Relaxed structures: La2ZnPtO6

Films of La2ZnPtO6 with (010) faces were cut to different thicknesses. Each has the bulk's composition, and bare surfaces. The in-plane lattice was held at the bulk's, and all atoms relaxed.

La2ZnPtO6 (P21/c), relaxed in r2SCAN+D3(BJ):
{"group": "P2_1/c", "cell": {"a": 5.579, "b": 5.67, "c": 9.675, "beta": 125.17}, "sites": [["La", "4e", 0.2389, 0.0481, 0.7496], ["O", "4e", 0.1631, 0.2045, 0.4539], ["O", "4e", 0.2508, 0.7105, 0.453], ["O", "4e", 0.3392, 0.0196, 0.2523], ["Pt", "2d", 0.5, 0, 0.5], ["Zn", "2a", 0, 0, 0]]}

The (010) surface of La2ZnPtO6 (P21/c), 5.7 Å film, relaxed in r2SCAN:
20
Lattice="5.591 0.0017 0 -0.0007 7.9294 0 0 0 18.2442" pbc="T T F"
O 1.08 4.136 6.727
O 1.128 7.714 6.683
La 0.08 2.025 7.19
O 3.362 6.094 7.495
Zn 2.694 4.07 7.617
Pt 2.805 7.906 7.558
O 2.27 1.822 7.927
La 0.11 5.835 7.966
O 4.376 3.582 8.177
O 4.455 0.434 8.608
O 1.659 4.398 9.637
O 1.58 7.546 10.067
La 2.906 1.871 10.279
O 5.065 5.788 10.317
Zn 5.49 0.106 10.628
O 0.566 2.128 10.749
Pt 0.01 3.941 10.686
La 2.875 5.991 11.055
O 3.876 0.172 11.517
O 3.924 3.75 11.561

The (010) surface of La2ZnPtO6 (P21/c), 5.7 Å film, relaxed in PBEsol:
20
Lattice="5.5383 0 0 -0.0031 7.8708 0 0 0 18.2442" pbc="T T F"
O 1.055 4.099 6.729
O 1.104 7.652 6.696
La 0.076 2.004 7.166
O 3.354 6.05 7.433
Zn 2.667 4.056 7.62
Pt 2.782 7.858 7.577
O 2.221 1.807 7.962
La 0.105 5.802 7.967
O 4.336 3.532 8.185
O 4.436 0.428 8.599
O 1.666 4.363 9.646
O 1.565 7.468 10.059
La 2.876 1.867 10.277
O 4.989 5.743 10.282
Zn 5.438 0.121 10.625
Pt 0.014 3.922 10.667
O 0.586 2.115 10.811
La 2.843 5.939 11.078
O 3.826 0.164 11.515
O 3.874 3.716 11.548

The (010) surface of La2ZnPtO6 (P21/c), 5.7 Å film, relaxed in r2SCAN+D3(BJ):
20
Lattice="5.5784 0.0029 0 0.0011 7.9086 0 0 0 18.2442" pbc="T T F"
O 1.073 4.129 6.731
O 1.127 7.694 6.675
La 0.074 2.021 7.187
O 3.354 6.07 7.508
Zn 2.687 4.06 7.626
Pt 2.802 7.886 7.554
O 2.271 1.824 7.914
La 0.117 5.831 7.977
O 4.365 3.565 8.208
O 4.45 0.429 8.608
O 1.661 4.382 9.636
O 1.576 7.518 10.037
La 2.906 1.878 10.267
O 5.06 5.78 10.33
Zn 5.476 0.107 10.618
O 0.564 2.114 10.736
Pt 0.012 3.93 10.69
La 2.864 5.977 11.057
O 3.862 0.177 11.513
O 3.915 3.741 11.57

The (010) surface of La2ZnPtO6 (P21/c), 8.6 Å film, relaxed in r2SCAN:
30
Lattice="5.591 0.0017 0 -0.0007 7.9294 0 0 0 21.0995" pbc="T T F"
O 0.997 7.737 6.734
O 0.808 4.042 6.762
La 0.056 1.999 7.448
O 3.233 5.928 7.605
Zn 2.537 4.081 7.684
Pt 2.698 7.867 7.74
O 2.404 1.954 7.791
La 0.001 5.89 7.902
O 4.419 0.332 8.848
O 4.436 3.571 8.887
O 1.751 7.667 9.43
O 1.673 4.275 9.49
La 2.869 2.034 10.223
O 5.143 5.938 10.428
Zn 0 0 10.55
Pt 0 3.965 10.55
O 0.448 1.993 10.672
La 2.721 5.897 10.877
O 3.917 3.656 11.61
O 3.839 0.264 11.669
O 1.154 4.36 12.213
O 1.172 7.6 12.251
La 5.589 2.041 13.198
O 3.186 5.977 13.309
Pt 2.892 0.064 13.359
Zn 3.053 3.85 13.415
O 2.357 2.003 13.495
La 5.534 5.933 13.652
O 4.783 3.889 14.337
O 4.594 0.195 14.365

The (010) surface of La2ZnPtO6 (P21/c), 8.6 Å film, relaxed in PBEsol:
30
Lattice="5.5383 0 0 -0.0031 7.8708 0 0 0 21.0995" pbc="T T F"
O 0.998 7.666 6.727
O 0.797 3.998 6.758
La 0.038 1.964 7.392
O 3.235 5.874 7.535
Zn 2.517 4.045 7.683
Pt 2.683 7.79 7.74
O 2.361 1.928 7.787
La 0.015 5.839 7.914
O 4.399 0.334 8.83
O 4.42 3.503 8.878
O 1.674 4.256 9.497
O 1.742 7.61 9.453
La 2.853 2.008 10.186
O 5.064 5.887 10.376
Zn 0 0 10.55
Pt -0.002 3.935 10.55
O 0.471 1.983 10.724
La 2.682 5.863 10.913
O 3.794 0.26 11.647
O 3.861 3.615 11.602
O 1.115 4.368 12.222
O 1.136 7.537 12.27
La 5.52 2.032 13.185
O 3.174 5.942 13.312
Pt 2.852 0.081 13.36
Zn 3.018 3.826 13.416
O 2.301 1.997 13.564
La 5.497 5.907 13.708
O 4.739 3.873 14.341
O 4.537 0.205 14.373

The (010) surface of La2ZnPtO6 (P21/c), 8.6 Å film, relaxed in r2SCAN+D3(BJ):
30
Lattice="5.5784 0.0029 0 0.0011 7.9086 0 0 0 21.0995" pbc="T T F"
O 0.996 7.719 6.732
O 0.804 4.033 6.763
La 0.053 1.994 7.455
O 3.226 5.911 7.613
Zn 2.536 4.065 7.685
Pt 2.696 7.848 7.741
O 2.405 1.955 7.791
La 0.006 5.875 7.908
O 4.408 0.329 8.854
O 4.423 3.568 8.891
O 1.747 7.648 9.429
O 1.669 4.264 9.487
La 2.861 2.029 10.227
O 5.135 5.926 10.437
Zn 0 0 10.55
Pt 0.001 3.954 10.55
O 0.444 1.985 10.663
La 2.718 5.883 10.872
O 3.91 3.647 11.612
O 3.833 0.263 11.67
O 1.157 4.344 12.209
O 1.171 7.583 12.245
La 5.573 2.036 13.192
O 3.174 5.957 13.308
Pt 2.884 0.064 13.359
Zn 3.044 3.846 13.414
O 2.353 2.001 13.487
La 5.527 5.918 13.645
O 4.776 3.879 14.336
O 4.583 0.192 14.367

The (010) surface of La2ZnPtO6 (P21/c), 11.4 Å film, relaxed in r2SCAN:
40
Lattice="5.591 0.0017 0 -0.0007 7.9294 0 0 0 23.9548" pbc="T T F"
O 1.024 7.743 6.736
O 0.841 4.041 6.779
La 0.097 1.996 7.473
O 3.258 5.93 7.605
Zn 2.569 4.078 7.714
Pt 2.726 7.869 7.742
O 2.439 1.957 7.81
La 0.034 5.894 7.883
O 4.457 0.327 8.826
O 4.435 3.575 8.911
O 1.681 4.324 9.509
O 1.813 7.689 9.452
La 2.939 2.022 10.252
O 5.155 5.942 10.399
Zn 5.581 7.924 10.521
O 0.504 2.009 10.63
Pt 0.014 3.978 10.562
La 2.808 5.931 10.875
O 3.95 0.382 11.754
O 3.987 3.624 11.756
O 1.154 4.346 12.201
O 1.192 7.588 12.199
La 0.013 1.966 13.08
O 3.299 5.974 13.324
Pt 2.81 0.014 13.393
Zn 2.785 3.959 13.434
O 2.36 1.976 13.556
La 0.143 5.986 13.703
O 4.477 0.36 14.446
O 4.609 3.725 14.502
O 1.639 7.539 15.043
O 1.661 4.291 15.129
La 2.83 1.93 16.072
O 5.234 5.923 16.145
Zn 5.364 0.114 16.241
Pt 5.522 3.906 16.213
O 0.463 1.964 16.35
La 2.892 5.962 16.482
O 3.637 0.078 17.176
O 3.82 3.779 17.219

The (010) surface of La2ZnPtO6 (P21/c), 11.4 Å film, relaxed in PBEsol:
40
Lattice="5.5383 0 0 -0.0031 7.8708 0 0 0 23.9548" pbc="T T F"
O 1.02 7.671 6.724
O 0.827 4 6.772
La 0.078 1.962 7.422
O 3.253 5.881 7.515
Zn 2.546 4.046 7.707
Pt 2.703 7.792 7.741
O 2.393 1.933 7.807
La 0.039 5.843 7.886
O 4.43 0.333 8.812
O 4.411 3.525 8.888
O 1.675 4.315 9.507
O 1.812 7.649 9.483
La 2.918 2.009 10.212
O 5.074 5.901 10.356
Zn 5.526 7.865 10.512
O 0.513 2 10.644
Pt 0.007 3.956 10.551
La 2.759 5.901 10.913
O 3.932 3.592 11.738
O 3.894 0.406 11.758
O 1.123 4.342 12.197
O 1.161 7.527 12.217
La 5.53 1.966 13.042
O 3.281 5.935 13.311
Pt 2.777 0.02 13.404
Zn 2.758 3.929 13.442
O 2.306 1.965 13.599
La 0.147 5.944 13.743
O 4.446 0.379 14.447
O 4.583 3.713 14.472
O 1.66 4.269 15.143
O 1.64 7.461 15.067
La 2.81 1.908 16.069
O 5.161 5.868 16.148
Zn 5.317 0.111 16.248
Pt 5.474 3.857 16.214
O 0.485 1.946 16.439
La 2.846 5.897 16.533
O 3.597 0.064 17.183
O 3.791 3.735 17.231

The (010) surface of La2ZnPtO6 (P21/c), 11.4 Å film, relaxed in r2SCAN+D3(BJ):
40
Lattice="5.5784 0.0029 0 0.0011 7.9086 0 0 0 23.9548" pbc="T T F"
O 1.022 7.726 6.741
O 0.836 4.033 6.785
La 0.093 1.992 7.487
O 3.249 5.912 7.627
Zn 2.566 4.062 7.72
Pt 2.723 7.852 7.749
O 2.44 1.959 7.817
La 0.038 5.88 7.897
O 4.445 0.325 8.838
O 4.422 3.571 8.923
O 1.677 4.31 9.512
O 1.806 7.67 9.456
La 2.93 2.017 10.264
O 5.15 5.929 10.415
Zn 5.572 7.906 10.526
O 0.501 2 10.63
Pt 0.016 3.967 10.568
La 2.805 5.916 10.872
O 3.946 0.378 11.754
O 3.981 3.616 11.761
O 1.157 4.331 12.201
O 1.193 7.569 12.194
La 0.015 1.96 13.082
O 3.291 5.956 13.324
Pt 2.804 0.014 13.387
Zn 2.782 3.95 13.429
O 2.36 1.973 13.54
La 0.142 5.97 13.691
O 4.466 0.357 14.442
O 4.595 3.717 14.499
O 1.633 7.524 15.032
O 1.656 4.278 15.117
La 2.827 1.928 16.057
O 5.229 5.914 16.138
Zn 5.354 0.109 16.234
Pt 5.511 3.899 16.206
O 0.46 1.957 16.328
La 2.882 5.948 16.468
O 3.624 0.08 17.169
O 3.811 3.773 17.214
